Relaxed structures: Li

In pure Li, every Li atom was replaced by Mg, In or Pb. Each began in the structure of Li, and the atoms and the lattice relaxed within its symmetry.

Mg (Im-3m), unstable to distortion according to a learned potential, relaxed in PBE (GPAW):
{"group": "Im-3m", "cell": {"a": 3.572}, "sites": [["Mg", "2a", 0, 0, 0]]}

Mg (Im-3m), unstable to distortion according to a learned potential, relaxed in r2SCAN (VASP):
{"group": "Im-3m", "cell": {"a": 3.552}, "sites": [["Mg", "2a", 0, 0, 0]]}

Pb (Im-3m), unstable to distortion according to a learned potential, relaxed in PBE (GPAW):
{"group": "Im-3m", "cell": {"a": 3.984}, "sites": [["Pb", "2a", 0, 0, 0]]}
